Relaxed structures: Cd2HgZnTe4

In Cd2HgZnTe4, one Hg atom in 4 was replaced by Ga or Bi. All runs used one cell of 32 atoms, in which the atoms and the lattice relaxed.

Cd2HgZnTe4 (I-4), relaxed in MS2 (VASP):
{"group": "I-4", "cell": {"a": 6.406, "c": 12.761}, "sites": [["Cd", "2b", 0, 0, 0.5], ["Cd", "2d", 0, 0.5, 0.75], ["Hg", "2c", 0, 0.5, 0.25], ["Te", "8g", 0.2373, 0.2378, 0.1197], ["Zn", "2a", 0, 0, 0]]}

Ga substituting for Hg in Cd2HgZnTe4 (I-4), 1 in 4, relaxed in PBE (VASP):
{"group": "I-4", "cell": {"a": 9.228, "c": 25.979}, "sites": [["Cd", "4e", 0, 0, 0.2508], ["Cd", "4f", 0, 0.5, 0.5001], ["Cd", "8g", 0.2491, 0.7504, 0.8752], ["Ga", "2a", 0, 0, 0], ["Hg", "2b", 0, 0, 0.5], ["Hg", "2c", 0, 0.5, 0.25], ["Hg", "2d", 0, 0.5, 0.75], ["Te", "8g", 0.0116, 0.2501, 0.3158], ["Te", "8g", 0.012, 0.7492, 0.5652], ["Te", "8g", 0.012, 0.7532, 0.0637], ["Te", "8g", 0.0121, 0.2485, 0.8152], ["Zn", "8g", 0.2495, 0.2496, 0.8752]]}

Ga substituting for Hg in Cd2HgZnTe4 (I-4), 1 in 4, relaxed in PBE+D3(BJ) (CP2K):
{"group": "I-4", "cell": {"a": 9.133, "c": 25.682}, "sites": [["Cd", "4e", 0, 0, 0.251], ["Cd", "4f", 0, 0.5, 0], ["Cd", "8g", 0.2486, 0.7513, 0.8754], ["Ga", "2a", 0, 0, 0], ["Hg", "2b", 0, 0, 0.5], ["Hg", "2c", 0, 0.5, 0.25], ["Hg", "2d", 0, 0.5, 0.75], ["Te", "8g", 0.0114, 0.2503, 0.316], ["Te", "8g", 0.0119, 0.7491, 0.5653], ["Te", "8g", 0.0126, 0.2483, 0.8152], ["Te", "8g", 0.0129, 0.7537, 0.0635], ["Zn", "8g", 0.2499, 0.7501, 0.1249]]}

Bi substituting for Hg in Cd2HgZnTe4 (I-4), 1 in 4, relaxed in PBE (VASP):
{"group": "I-4", "cell": {"a": 9.291, "c": 26.303}, "sites": [["Bi", "2a", 0, 0, 0], ["Cd", "4e", 0, 0, 0.2493], ["Cd", "4f", 0, 0.5, 0.5027], ["Cd", "8g", 0.2431, 0.2492, 0.6273], ["Hg", "2b", 0, 0, 0.5], ["Hg", "2c", 0, 0.5, 0.25], ["Hg", "2d", 0, 0.5, 0.75], ["Te", "8g", 0.0116, 0.7353, 0.0695], ["Te", "8g", 0.0119, 0.2491, 0.8151], ["Te", "8g", 0.0121, 0.2473, 0.3144], ["Te", "8g", 0.0123, 0.7503, 0.5656], ["Zn", "8g", 0.2436, 0.7506, 0.6272]]}

Bi substituting for Hg in Cd2HgZnTe4 (I-4), 1 in 4, relaxed in MS2 (VASP):
{"group": "I-4", "cell": {"a": 9.117, "c": 25.797}, "sites": [["Bi", "2a", 0, 0, 0], ["Cd", "4e", 0, 0, 0.2483], ["Cd", "4f", 0, 0.5, 0.5028], ["Cd", "8g", 0.2396, 0.2458, 0.6273], ["Hg", "2b", 0, 0, 0.5], ["Hg", "2c", 0, 0.5, 0.25], ["Hg", "2d", 0, 0.5, 0.75], ["Te", "8g", 0.0085, 0.7327, 0.0702], ["Te", "8g", 0.0103, 0.2511, 0.8154], ["Te", "8g", 0.0143, 0.2474, 0.3134], ["Te", "8g", 0.0167, 0.7516, 0.5655], ["Zn", "8g", 0.2492, 0.2504, 0.8727]]}

Bi substituting for Hg in Cd2HgZnTe4 (I-4), 1 in 4, relaxed in PBE+D3(BJ) (CP2K):
{"group": "I-4", "cell": {"a": 9.182, "c": 26.037}, "sites": [["Bi", "2a", 0, 0, 0], ["Cd", "4e", 0, 0, 0.2477], ["Cd", "4f", 0, 0.5, 0.5021], ["Cd", "8g", 0.2418, 0.2484, 0.6273], ["Hg", "2b", 0, 0, 0.5], ["Hg", "2c", 0, 0.5, 0.25], ["Hg", "2d", 0, 0.5, 0.75], ["Te", "8g", 0.0108, 0.7337, 0.0705], ["Te", "8g", 0.0118, 0.2458, 0.3135], ["Te", "8g", 0.0128, 0.2507, 0.8158], ["Te", "8g", 0.0135, 0.7504, 0.5653], ["Zn", "8g", 0.2445, 0.7531, 0.6271]]}
